Relaxed structures: Hf2S

In Hf2S, one Hf atom in 16 was replaced by Nb or Mo. All runs used one cell of 24 atoms, in which the atoms and the lattice relaxed.

Hf2S (P63/mmc), relaxed in r2SCAN (VASP):
{"group": "P6_3/mmc", "cell": {"a": 3.375, "c": 11.714}, "sites": [["Hf", "4f", "1/3", "2/3", 0.1003], ["S", "2b", 0, 0, 0.25]]}

Hf2S (P63/mmc), relaxed in PBEsol (GPAW):
{"group": "P6_3/mmc", "cell": {"a": 3.35, "c": 11.683}, "sites": [["Hf", "4f", "1/3", "2/3", 0.1013], ["S", "2b", 0, 0, 0.25]]}

Nb substituting for Hf in Hf2S (P63/mmc), 1 in 16, relaxed in r2SCAN (VASP):
{"group": "P3m1", "cell": {"a": 6.724, "c": 11.701}, "sites": [["Hf", "1a", 0, 0, 0.3989], ["Hf", "1c", "2/3", "1/3", 0.6005], ["Hf", "1c", "2/3", "1/3", 0.8971], ["Hf", "3d", 0.1647, 0.3293, 0.9005], ["Hf", "3d", 0.167, 0.3341, 0.6007], ["Hf", "3d", 0.5001, 0.0002, 0.3988], ["Hf", "3d", 0.5012, 0.0024, 0.1014], ["Nb", "1a", 0, 0, 0.1037], ["S", "1b", "1/3", "2/3", 0.2502], ["S", "1b", "1/3", "2/3", 0.7518], ["S", "3d", 0.3313, 0.1657, 0.2476], ["S", "3d", 0.3322, 0.1661, 0.7503]]}

Nb substituting for Hf in Hf2S (P63/mmc), 1 in 16, relaxed in PBEsol (GPAW):
{"group": "P3m1", "cell": {"a": 6.671, "c": 11.675}, "sites": [["Hf", "1a", 0, 0, 0.3987], ["Hf", "1c", "2/3", "1/3", 0.6013], ["Hf", "1c", "2/3", "1/3", 0.8967], ["Hf", "3d", 0.1644, 0.3287, 0.9002], ["Hf", "3d", 0.1672, 0.3344, 0.6015], ["Hf", "3d", 0.5002, 0.0005, 0.3978], ["Hf", "3d", 0.5009, 0.0019, 0.1019], ["Nb", "1a", 0, 0, 0.1048], ["S", "1b", "1/3", "2/3", 0.2503], ["S", "1b", "1/3", "2/3", 0.7523], ["S", "3d", 0.3298, 0.1649, 0.2471], ["S", "3d", 0.3323, 0.1662, 0.7502]]}

Mo substituting for Hf in Hf2S (P63/mmc), 1 in 16, relaxed in r2SCAN (VASP):
{"group": "P3m1", "cell": {"a": 6.694, "c": 11.717}, "sites": [["Hf", "1a", 0, 0, 0.3997], ["Hf", "1c", "2/3", "1/3", 0.5997], ["Hf", "1c", "2/3", "1/3", 0.8953], ["Hf", "3d", 0, 0.5, 0.3985], ["Hf", "3d", 0.163, 0.326, 0.9016], ["Hf", "3d", 0.1673, 0.3347, 0.6006], ["Hf", "3d", 0.5029, 0.0057, 0.1009], ["Mo", "1a", 0, 0, 0.1084], ["S", "1b", "1/3", "2/3", 0.2501], ["S", "1b", "1/3", "2/3", 0.7529], ["S", "3d", 0.3287, 0.1644, 0.2461], ["S", "3d", 0.3312, 0.1656, 0.7503]]}

Mo substituting for Hf in Hf2S (P63/mmc), 1 in 16, relaxed in PBEsol (GPAW):
{"group": "P3m1", "cell": {"a": 6.64, "c": 11.69}, "sites": [["Hf", "1a", 0, 0, 0.3996], ["Hf", "1c", "2/3", "1/3", 0.6008], ["Hf", "1c", "2/3", "1/3", 0.8949], ["Hf", "3d", 0.163, 0.326, 0.9013], ["Hf", "3d", 0.1675, 0.335, 0.6013], ["Hf", "3d", 0.5002, 0.0004, 0.3974], ["Hf", "3d", 0.5025, 0.005, 0.1018], ["Mo", "1a", 0, 0, 0.1086], ["S", "1b", "1/3", "2/3", 0.2501], ["S", "1b", "1/3", "2/3", 0.7533], ["S", "3d", 0.3268, 0.1634, 0.2455], ["S", "3d", 0.3312, 0.1656, 0.7502]]}
